Relaxed structures: ZnV2O4

In ZnV2O4, one Zn atom in 4 was replaced by Si, P or Se. All runs used one cell of 28 atoms, in which the atoms and the lattice relaxed.

Si substituting for Zn in ZnV2O4 (I41/amd), 1 in 4, spin-polarized, not the ground state, relaxed in r2SCAN (doubtful):
28
Lattice="-4.1234 -0.0576 4.1234 -4.2037 0 -4.2037 -0.0589 -8.3686 0.0589" pbc="T T T"
O -3.119 -1.156 -3.009
Si -2.124 -2.099 -2.086
O -3.097 -7.213 -1.113
V -3.135 -5.232 -1.076
V -5.237 -3.092 -1.121
O -3.068 -3.088 -1.142
O -1.202 -1.156 -1.091
O -5.323 -1.122 -1.118
O -5.148 -5.103 -0.97
Zn -4.205 -8.369 -0.006
O -3.241 -5.103 0.938
O -1.014 -7.525 1.007
V -7.321 -7.445 0.998
O -7.216 -5.416 1.045
V -5.248 -5.242 1.037
V -3.09 -3.092 1.026
O -5.33 -7.262 1.119
O -1.129 -3.161 1.122
O -5.27 -3.078 1.059
V -1.1 -1.159 1.093
O -3.092 -1.122 1.113
Zn -2.102 -6.258 2.095
O -5.256 -5.416 3.005
O -3.024 -3.134 3.017
V -5.208 -7.445 3.11
O -3.237 -7.404 3.23
V -3.167 -1.107 3.16
Zn -4.099 -4.313 4.092

Si substituting for Zn in ZnV2O4 (I41/amd), 1 in 4, spin-polarized, not the ground state, relaxed in PBEsol (doubtful):
28
Lattice="-4.0877 0.0207 4.0877 -4.0931 0 -4.0931 0.021 -8.3562 -0.021" pbc="T T T"
V -3.111 -7.419 -3.128
Si -2.051 -2.085 -2.049
O -2.952 -7.182 -1.148
V -3.021 -5.189 -1.079
V -5.275 -2.978 -1.122
O -3.011 -3.049 -1.089
O -5.025 -1.064 -1.082
V -0.972 -7.419 -0.989
O -5.025 -4.994 -0.981
Zn -4.101 -8.146 0.001
Zn -0.073 -4.32 0.066
O -3.119 -4.994 0.925
O -3.018 -1.064 0.925
O -0.997 -7.442 0.99
O -7.09 -5.395 1.042
V -5.128 -5.111 1.028
O -7.086 -1.14 1.017
O -5.211 -7.127 1.111
O -5.153 -2.998 1.053
O -1.06 -3.043 1.053
V -1.1 -1.084 1.093
V -2.978 -2.978 1.175
Zn -2.081 -6.205 2.074
V -2.851 -1.259 2.844
O -5.142 -5.395 2.99
O -5.117 -1.14 2.986
O -3.081 -7.576 3.074
O -3.083 -3.178 3.077

P substituting for Zn in ZnV2O4 (I41/amd), 1 in 4, spin-polarized, not the ground state, relaxed in r2SCAN (doubtful):
28
Lattice="-4.2203 -0.2371 4.2203 -4.1072 0 -4.1072 -0.233 -8.5639 0.233" pbc="T T T"
V -3.24 -7.407 -2.826
O -3.161 -5.423 -2.797
O -5.249 -1.3 -1.087
V -1.282 -7.407 -0.868
O -1.311 -5.423 -0.947
V -5.387 -3.344 -0.904
O -3.263 -7.488 -0.845
V -3.351 -5.497 -0.757
O -5.381 -5.408 -0.692
O -3.562 -3.584 -0.546
Zn -4.152 -0.156 0.044
V -1.015 -1.19 1.014
O -1.141 -7.694 1.14
O -3.021 -1.3 1.141
O -7.081 -1.187 1.109
O -1.229 -3.263 1.228
V -5.387 -5.444 1.278
O -3.416 -5.408 1.273
V -3.204 -3.344 1.279
O -5.374 -3.148 1.266
O -5.458 -7.47 1.35
P -6.309 -2.187 2.201
Zn -2.33 -6.668 2.329
O -5.217 -1.187 2.972
V -3.136 -1.258 3.135
O -3.25 -3.29 3.25
O -3.498 -7.767 3.497
Zn -4.322 -4.561 4.321

P substituting for Zn in ZnV2O4 (I41/amd), 1 in 4, spin-polarized, not the ground state, relaxed in PBEsol:
28
Lattice="-4.2134 -0.2441 4.2134 -4.048 0 -4.048 -0.2444 -8.3988 0.2444" pbc="T T T"
O -3.118 -5.329 -2.713
O -5.166 -1.237 -1.068
O -1.336 -5.329 -0.931
V -5.474 -3.194 -0.904
O -3.249 -7.335 -0.8
O -5.352 -5.253 -0.692
V -3.346 -5.316 -0.703
O -3.557 -3.524 -0.492
Zn -0.154 -4.315 0.153
Zn -4.352 -8.502 0.303
V -0.992 -1.146 0.991
O -1.149 -7.542 1.149
O -7.045 -1.219 1.11
O -2.981 -1.237 1.117
O -1.217 -3.154 1.217
V -5.329 -5.299 1.281
O -3.356 -5.253 1.303
O -5.306 -3.091 1.257
V -7.41 -7.546 1.437
O -5.432 -7.317 1.383
V -3.145 -3.194 1.426
P -6.289 -2.21 2.24
Zn -2.362 -6.572 2.361
O -5.159 -1.219 2.997
V -3.057 -1.42 3.056
O -3.341 -3.311 3.34
V -5.485 -7.546 3.361
O -3.487 -7.711 3.486

Se substituting for Zn in ZnV2O4 (I41/amd), 1 in 4, spin-polarized, not the ground state, relaxed in r2SCAN:
28
Lattice="-4.2283 0 4.2283 -4.1583 0.0475 -4.1583 0.0479 -8.6868 0.0479" pbc="T T T"
Zn -4.07 -4.223 -4.061
O -3.403 -0.831 -3.394
V -3.136 -7.549 -3.127
O -2.989 -5.476 -2.98
O -5.239 -3.145 -2.913
Se -1.566 -2.051 -1.558
O -5.412 -1.177 -1.176
O -3.054 -7.456 -1.073
O -1.08 -5.38 -1.072
V -1.01 -7.302 -1.001
V -3.125 -5.481 -0.987
V -5.2 -3.309 -0.964
O -7.15 -3.145 -1.002
O -5.126 -5.393 -0.889
O -3.275 -3.608 -0.859
O -0.942 -0.491 -0.933
Zn -4.287 -0.025 -0.051
V -1.139 -1.188 0.95
O -0.948 -7.654 1.017
O -3.209 -5.376 1.027
O -5.096 -3.608 0.962
V -5.224 -5.481 1.112
V -3.126 -3.29 1.111
O -3.145 -1.194 1.091
O -5.31 -7.456 1.183
Zn -2.094 -6.556 2.143
V -3.287 -1.188 3.098
O -3.22 -7.654 3.289

Se substituting for Zn in ZnV2O4 (I41/amd), 1 in 4, spin-polarized, not the ground state, relaxed in PBEsol:
28
Lattice="-4.0761 0 4.0761 -4.0895 0.0764 -4.0895 0.0764 -8.8463 0.0764" pbc="T T T"
Zn -3.983 -4.335 -3.974
O -3.28 -0.744 -3.272
V -3.055 -7.636 -3.047
O -2.96 -5.626 -2.952
O -5.082 -3.148 -2.904
Se -1.54 -2.096 -1.532
O -5.288 -1.237 -1.204
O -2.979 -7.582 -1.025
V -0.964 -7.428 -0.955
O -1.043 -5.507 -1.034
O -6.988 -3.148 -0.998
V -3.057 -5.586 -0.944
O -5.015 -5.39 -0.93
O -3.121 -3.665 -0.859
V -5.024 -3.278 -0.94
O -0.958 -0.459 -0.95
Zn -4.186 -0.048 -0.102
V -1.046 -1.283 0.818
O -0.92 -7.811 1.003
V -5.028 -5.586 1.027
O -3.054 -5.377 1.031
O -4.943 -3.665 0.963
O -3.054 -1.233 1.031
O -5.11 -7.582 1.106
V -3.018 -3.262 1.067
Zn -2.013 -6.657 2.071
V -3.267 -1.283 3.038
O -3.082 -7.811 3.164
